Relaxed structures: Ge2Sb2Te5

In Ge2Sb2Te5, a fraction x of the Sb atoms was replaced by Bi. Every composition used one cell of 18 atoms with 4 of these sites, and the atoms and the lattice relaxed.

Ge2Sb2Te5 (Cm), relaxed in PBE (VASP):
{"group": "Cm", "cell": {"a": 13.753, "b": 5.997, "c": 9.744, "beta": 133.27}, "sites": [["Ge", "2a", 0.0781, 0, 0.3646], ["Ge", "2a", 0.4892, 0, 0.9726], ["Sb", "2a", 0.1721, 0.5, 0.7714], ["Sb", "2a", 0.302, 0, 0.1958], ["Te", "2a", 0.0126, 0, 0.0225], ["Te", "2a", 0.1067, 0.5, 0.4108], ["Te", "2a", 0.2207, 0, 0.8205], ["Te", "2a", 0.3129, 0.5, 0.2223], ["Te", "2a", 0.4058, 0, 0.6195]]}

Ge2BiSbTe5 (Cm), relaxed in PBE (VASP):
{"group": "Cm", "cell": {"a": 13.839, "b": 6.046, "c": 9.818, "beta": 133.25}, "sites": [["Bi", "2a", 0.1708, 0.5, 0.7731], ["Ge", "2a", 0.079, 0, 0.3608], ["Ge", "2a", 0.4902, 0, 0.9714], ["Sb", "2a", 0.3079, 0, 0.2002], ["Te", "2a", 0.0129, 0, 0.0224], ["Te", "2a", 0.1033, 0.5, 0.4039], ["Te", "2a", 0.2263, 0, 0.8302], ["Te", "2a", 0.3129, 0.5, 0.2226], ["Te", "2a", 0.3968, 0, 0.6154]]}
